Relaxed structures: TiNb3C2P2

In TiNb3C2P2, one P atom in 8 (next to 3 Nb and 3 Ti) was replaced by S, Se or Bi. All runs used one cell of 32 atoms, in which the atoms and the lattice relaxed.

TiNb3C2P2 (P3m1), relaxed in HSEsol:
{"group": "P3m1", "cell": {"a": 3.232, "c": 11.406}, "sites": [["C", "1c", "2/3", "1/3", 0.3982], ["C", "1c", "2/3", "1/3", 0.9063], ["Nb", "1a", 0, 0, 0.2971], ["Nb", "1b", "1/3", "2/3", 0.4987], ["Nb", "1b", "1/3", "2/3", 0.8009], ["P", "1a", 0, 0, 0.6513], ["P", "1b", "1/3", "2/3", 0.1458], ["Ti", "1a", 0, 0, 0.0001]]}

S substituting for P (next to 3 Nb and 3 Ti) in TiNb3C2P2 (P3m1), 1 in 8, relaxed in r2SCAN:
{"group": "P3m1", "cell": {"a": 6.559, "c": 11.484}, "sites": [["C", "1c", "2/3", "1/3", 0.3982], ["C", "1c", "2/3", "1/3", 0.9061], ["C", "3d", 0.1669, 0.3338, 0.3982], ["C", "3d", 0.1669, 0.3338, 0.9058], ["Nb", "1a", 0, 0, 0.4983], ["Nb", "1a", 0, 0, 0.8009], ["Nb", "1b", "1/3", "2/3", 0.2965], ["Nb", "3d", 0.3369, 0.1684, 0.2981], ["Nb", "3d", 0.5002, 0.0004, 0.4989], ["Nb", "3d", 0.5003, 0.0005, 0.8012], ["P", "1b", "1/3", "2/3", 0.6508], ["P", "3d", 0.3332, 0.1666, 0.6514], ["P", "3d", 0.5005, 0.0009, 0.1462], ["S", "1a", 0, 0, 0.1448], ["Ti", "1b", "1/3", "2/3", 0.0006], ["Ti", "3d", 0.3341, 0.1671, 0.9995]]}

S substituting for P (next to 3 Nb and 3 Ti) in TiNb3C2P2 (P3m1), 1 in 8, relaxed in PBEsol:
{"group": "P3m1", "cell": {"a": 6.484, "c": 11.456}, "sites": [["C", "1c", "2/3", "1/3", 0.3976], ["C", "1c", "2/3", "1/3", 0.9065], ["C", "3d", 0.1669, 0.3338, 0.906], ["C", "3d", 0.167, 0.3339, 0.3982], ["Nb", "1a", 0, 0, 0.4987], ["Nb", "1a", 0, 0, 0.8016], ["Nb", "1b", "1/3", "2/3", 0.2962], ["Nb", "3d", 0.3352, 0.1676, 0.2974], ["Nb", "3d", 0.5002, 0.0004, 0.8019], ["Nb", "3d", 0.5002, 0.0005, 0.4989], ["P", "1b", "1/3", "2/3", 0.651], ["P", "3d", 0.3333, 0.1666, 0.6515], ["P", "3d", 0.5004, 0.0008, 0.1455], ["S", "1a", 0, 0, 0.1443], ["Ti", "1b", "1/3", "2/3", 0.0005], ["Ti", "3d", 0.3333, 0.1666, 0.9999]]}

S substituting for P (next to 3 Nb and 3 Ti) in TiNb3C2P2 (P3m1), 1 in 8, relaxed in HSE06:
{"group": "P3m1", "cell": {"a": 6.508, "c": 11.438}, "sites": [["C", "1c", "2/3", "1/3", 0.398], ["C", "1c", "2/3", "1/3", 0.9065], ["C", "3d", 0.1669, 0.3338, 0.9062], ["C", "3d", 0.167, 0.3339, 0.3982], ["Nb", "1a", 0, 0, 0.4979], ["Nb", "1a", 0, 0, 0.8012], ["Nb", "1b", "1/3", "2/3", 0.2967], ["Nb", "3d", 0.3362, 0.1681, 0.2982], ["Nb", "3d", 0.5002, 0.0005, 0.4984], ["Nb", "3d", 0.5003, 0.0006, 0.8016], ["P", "1b", "1/3", "2/3", 0.6508], ["P", "3d", 0.3331, 0.1666, 0.6515], ["P", "3d", 0.5005, 0.001, 0.1459], ["S", "1a", 0, 0, 0.1447], ["Ti", "1b", "1/3", "2/3", 0.0004], ["Ti", "3d", 0.3338, 0.1669, 0.9993]]}

S substituting for P (next to 3 Nb and 3 Ti) in TiNb3C2P2 (P3m1), 1 in 8, relaxed in HSEsol:
{"group": "P3m1", "cell": {"a": 6.468, "c": 11.387}, "sites": [["C", "1c", "2/3", "1/3", 0.3978], ["C", "1c", "2/3", "1/3", 0.9068], ["C", "3d", 0.1669, 0.3338, 0.9064], ["C", "3d", 0.167, 0.334, 0.3981], ["Nb", "1a", 0, 0, 0.4982], ["Nb", "1a", 0, 0, 0.8013], ["Nb", "1b", "1/3", "2/3", 0.2965], ["Nb", "3d", 0.3357, 0.1679, 0.2979], ["Nb", "3d", 0.5002, 0.0005, 0.4985], ["Nb", "3d", 0.5003, 0.0006, 0.8017], ["P", "1b", "1/3", "2/3", 0.6509], ["P", "3d", 0.3332, 0.1666, 0.6515], ["P", "3d", 0.5005, 0.001, 0.1456], ["S", "1a", 0, 0, 0.1444], ["Ti", "1b", "1/3", "2/3", 0.0004], ["Ti", "3d", 0.3335, 0.1667, 0.9995]]}

Se substituting for P (next to 3 Nb and 3 Ti) in TiNb3C2P2 (P3m1), 1 in 8, relaxed in r2SCAN:
{"group": "P3m1", "cell": {"a": 6.572, "c": 11.532}, "sites": [["C", "1c", "2/3", "1/3", 0.4016], ["C", "1c", "2/3", "1/3", 0.9033], ["C", "3d", 0.167, 0.3341, 0.3988], ["C", "3d", 0.1672, 0.3344, 0.9048], ["Nb", "1a", 0, 0, 0.4985], ["Nb", "1a", 0, 0, 0.8007], ["Nb", "1b", "1/3", "2/3", 0.297], ["Nb", "3d", 0.0003, 0.5002, 0.8003], ["Nb", "3d", 0.0006, 0.5003, 0.5], ["Nb", "3d", 0.3416, 0.1708, 0.3007], ["P", "1b", "1/3", "2/3", 0.6508], ["P", "3d", 0.3324, 0.1662, 0.6514], ["P", "3d", 0.5011, 0.0021, 0.1466], ["Se", "1a", 0, 0, 0.1442], ["Ti", "1b", "1/3", "2/3", 0.0001], ["Ti", "3d", 0.3396, 0.1698, 0.9967]]}

Se substituting for P (next to 3 Nb and 3 Ti) in TiNb3C2P2 (P3m1), 1 in 8, relaxed in PBEsol:
{"group": "P3m1", "cell": {"a": 6.498, "c": 11.504}, "sites": [["C", "1c", "2/3", "1/3", 0.4012], ["C", "1c", "2/3", "1/3", 0.9034], ["C", "3d", 0.1671, 0.3342, 0.3988], ["C", "3d", 0.1672, 0.3343, 0.905], ["Nb", "1a", 0, 0, 0.499], ["Nb", "1a", 0, 0, 0.8012], ["Nb", "1b", "1/3", "2/3", 0.2967], ["Nb", "3d", 0.0005, 0.5003, 0.8008], ["Nb", "3d", 0.0007, 0.5004, 0.5002], ["Nb", "3d", 0.3402, 0.1701, 0.3002], ["P", "1b", "1/3", "2/3", 0.651], ["P", "3d", 0.3326, 0.1663, 0.6515], ["P", "3d", 0.501, 0.002, 0.146], ["Se", "1a", 0, 0, 0.1436], ["Ti", "1b", "1/3", "2/3", 0], ["Ti", "3d", 0.3392, 0.1696, 0.9969]]}

Se substituting for P (next to 3 Nb and 3 Ti) in TiNb3C2P2 (P3m1), 1 in 8, relaxed in HSE06:
{"group": "P3m1", "cell": {"a": 6.52, "c": 11.486}, "sites": [["C", "1c", "2/3", "1/3", 0.4012], ["C", "1c", "2/3", "1/3", 0.9038], ["C", "3d", 0.1671, 0.3343, 0.3989], ["C", "3d", 0.1672, 0.3344, 0.9052], ["Nb", "1a", 0, 0, 0.4985], ["Nb", "1a", 0, 0, 0.8006], ["Nb", "1b", "1/3", "2/3", 0.297], ["Nb", "3d", 0.0002, 0.5001, 0.8007], ["Nb", "3d", 0.0007, 0.5003, 0.4995], ["Nb", "3d", 0.3406, 0.1703, 0.3008], ["P", "1b", "1/3", "2/3", 0.6508], ["P", "3d", 0.333, 0.1665, 0.6515], ["P", "3d", 0.5011, 0.0022, 0.1464], ["Se", "1a", 0, 0, 0.1442], ["Ti", "1b", "1/3", "2/3", 0], ["Ti", "3d", 0.3391, 0.1696, 0.9965]]}

Se substituting for P (next to 3 Nb and 3 Ti) in TiNb3C2P2 (P3m1), 1 in 8, relaxed in HSEsol:
{"group": "P3m1", "cell": {"a": 6.48, "c": 11.436}, "sites": [["C", "1c", "2/3", "1/3", 0.4012], ["C", "1c", "2/3", "1/3", 0.904], ["C", "3d", 0.1672, 0.3343, 0.3987], ["C", "3d", 0.1672, 0.3345, 0.9055], ["Nb", "1a", 0, 0, 0.4982], ["Nb", "1a", 0, 0, 0.8011], ["Nb", "1b", "1/3", "2/3", 0.297], ["Nb", "3d", 0.0002, 0.5001, 0.8007], ["Nb", "3d", 0.0005, 0.5003, 0.4997], ["Nb", "3d", 0.3405, 0.1703, 0.3005], ["P", "1b", "1/3", "2/3", 0.6509], ["P", "3d", 0.3323, 0.1662, 0.6515], ["P", "3d", 0.5011, 0.0023, 0.1459], ["Se", "1a", 0, 0, 0.1438], ["Ti", "1b", "1/3", "2/3", 0], ["Ti", "3d", 0.3391, 0.1695, 0.9967]]}

Bi substituting for P (next to 3 Nb and 3 Ti) in TiNb3C2P2 (P3m1), 1 in 8, relaxed in r2SCAN:
{"group": "P3m1", "cell": {"a": 6.583, "c": 11.712}, "sites": [["Bi", "1a", 0, 0, 0.1428], ["C", "1c", "2/3", "1/3", 0.4083], ["C", "1c", "2/3", "1/3", 0.8963], ["C", "3d", 0.1671, 0.3342, 0.4011], ["C", "3d", 0.1676, 0.3351, 0.9019], ["Nb", "1a", 0, 0, 0.5006], ["Nb", "1a", 0, 0, 0.799], ["Nb", "1b", "1/3", "2/3", 0.2993], ["Nb", "3d", 0.0028, 0.5014, 0.7974], ["Nb", "3d", 0.0033, 0.5016, 0.5031], ["Nb", "3d", 0.3478, 0.1739, 0.3073], ["P", "1b", "1/3", "2/3", 0.6507], ["P", "3d", 0.3318, 0.1659, 0.6512], ["P", "3d", 0.5019, 0.0039, 0.1482], ["Ti", "1b", "1/3", "2/3", 0.9982], ["Ti", "3d", 0.3499, 0.175, 0.9894]]}

Bi substituting for P (next to 3 Nb and 3 Ti) in TiNb3C2P2 (P3m1), 1 in 8, relaxed in PBEsol:
{"group": "P3m1", "cell": {"a": 6.506, "c": 11.699}, "sites": [["Bi", "1a", 0, 0, 0.1424], ["C", "1c", "2/3", "1/3", 0.4086], ["C", "1c", "2/3", "1/3", 0.8955], ["C", "3d", 0.1672, 0.3344, 0.401], ["C", "3d", 0.1674, 0.3349, 0.9021], ["Nb", "1a", 0, 0, 0.5009], ["Nb", "1a", 0, 0, 0.7996], ["Nb", "1b", "1/3", "2/3", 0.2991], ["Nb", "3d", 0.0031, 0.5015, 0.7979], ["Nb", "3d", 0.0035, 0.5017, 0.5034], ["Nb", "3d", 0.3475, 0.1737, 0.3075], ["P", "1b", "1/3", "2/3", 0.6508], ["P", "3d", 0.3319, 0.1659, 0.6512], ["P", "3d", 0.5022, 0.0044, 0.1476], ["Ti", "1b", "1/3", "2/3", 0.9981], ["Ti", "3d", 0.3503, 0.1752, 0.9889]]}

Bi substituting for P (next to 3 Nb and 3 Ti) in TiNb3C2P2 (P3m1), 1 in 8, relaxed in HSE06:
{"group": "P3m1", "cell": {"a": 6.53, "c": 11.67}, "sites": [["Bi", "1a", 0, 0, 0.1429], ["C", "1c", "2/3", "1/3", 0.4081], ["C", "1c", "2/3", "1/3", 0.8965], ["C", "3d", 0.1672, 0.3344, 0.4009], ["C", "3d", 0.1676, 0.3353, 0.9024], ["Nb", "1a", 0, 0, 0.5003], ["Nb", "1a", 0, 0, 0.7993], ["Nb", "1b", "1/3", "2/3", 0.2995], ["Nb", "3d", 0.0026, 0.5013, 0.7977], ["Nb", "3d", 0.0032, 0.5016, 0.5028], ["Nb", "3d", 0.3474, 0.1737, 0.3074], ["P", "1b", "1/3", "2/3", 0.6507], ["P", "3d", 0.3317, 0.1658, 0.6512], ["P", "3d", 0.502, 0.004, 0.148], ["Ti", "1b", "1/3", "2/3", 0.998], ["Ti", "3d", 0.3498, 0.1749, 0.9891]]}

Bi substituting for P (next to 3 Nb and 3 Ti) in TiNb3C2P2 (P3m1), 1 in 8, relaxed in HSEsol:
{"group": "P3m1", "cell": {"a": 6.491, "c": 11.613}, "sites": [["Bi", "1a", 0, 0, 0.1426], ["C", "1c", "2/3", "1/3", 0.4081], ["C", "1c", "2/3", "1/3", 0.8967], ["C", "3d", 0.1672, 0.3344, 0.4008], ["C", "3d", 0.1676, 0.3352, 0.9027], ["Nb", "1a", 0, 0, 0.5003], ["Nb", "1a", 0, 0, 0.7995], ["Nb", "1b", "1/3", "2/3", 0.2993], ["Nb", "3d", 0.0025, 0.5013, 0.7979], ["Nb", "3d", 0.0031, 0.5016, 0.5029], ["Nb", "3d", 0.3473, 0.1737, 0.3071], ["P", "1b", "1/3", "2/3", 0.6508], ["P", "3d", 0.3317, 0.1658, 0.6512], ["P", "3d", 0.502, 0.004, 0.1476], ["Ti", "1b", "1/3", "2/3", 0.9981], ["Ti", "3d", 0.3498, 0.1749, 0.9894]]}
